Magnetic moments of HoNi2GeC (Cmcm)

The starting structure is that of DyFe2SiC (Cmcm), with Dy replaced by Ho, Fe replaced by Ni, and Si replaced by Ge.

VASP relaxed the atoms and the lattice in PBE, with PBE PAW potentials (C, Ni_pv, Ge_d, Ho_3), a 520 eV cutoff, Gaussian smearing of 0.1 eV and 8×8×4 k-points along the computed cell's own vectors. The spins are collinear and spin–orbit coupling is left out, so no moment has an orbital part. An atom's moment is the part within a sphere round it, so the atoms' moments needn't add up to the cell's.

Computing times, on virtual CPUs of a shared server
Method | k-points | Work | Runs | Total CPU time
PBE (VASP) | 8×8×4 | 1 cell of 10 atoms, relaxed | 6 | 4.1 h
A total includes any relaxation, mostly from another method's geometry, and further runs for band edges, spin states, other properties or references, whose cells and meshes can differ.

The 4f electrons of Ho are frozen in the core, as in Ho³⁺, so no computed moment includes theirs. By Hund's rules the free ion has 10 μB, from spin and orbit together, and a crystal's field can lower that. The PBE formation energy is against the pure elements, each relaxed by the same method, and has no fitted corrections. In a test on known compounds, such values lay typically 0.05 eV per atom from measured enthalpies, and over 0.18 in one case of ten. It doesn't show whether the crystal is stable against other compounds.

The crystal is orthorhombic, Cmcm (No. 63), with a = 3.699 Å, b = 11.041 Å, c = 6.787 Å. These and the sites are of the conventional cell, and the computed one has 10 atoms.

Element | Site | Position | Spin moment in PBE, without the 4f electrons of Ho (μB)
C | 4b | 0, 1/2, 0 | 0.00
Ni | 8f | 0, 0.6604, 0.0578 | 0.00
Ge | 4c | 0, 0.2347, 1/4 | 0.00
Ho | 4c | 0, 0.0406, 3/4 | 0.00

Net spin moment of the 10-atom cell, without the 4f electrons of Ho: PBE gives 0.00 μB
Formation energy: PBE gives −0.404 eV/atom
Volume: PBE gives 13.86 Å³ per atom

In PBE the state given has no atom with a moment of 0.1 μB or more, and no gap or one of under 0.1 eV. Its spins started with sizes of 1.5 μB on Ni. The crystal was first relaxed from a start with parallel spins, and two other patterns of signs were then tried at that geometry. Both ended with much the same moments as the first. An order that wasn't tried may lie lower. The relaxation kept the symmetry of the atoms and their starting spins. Any distortions of under 0.02 Å were then averaged out.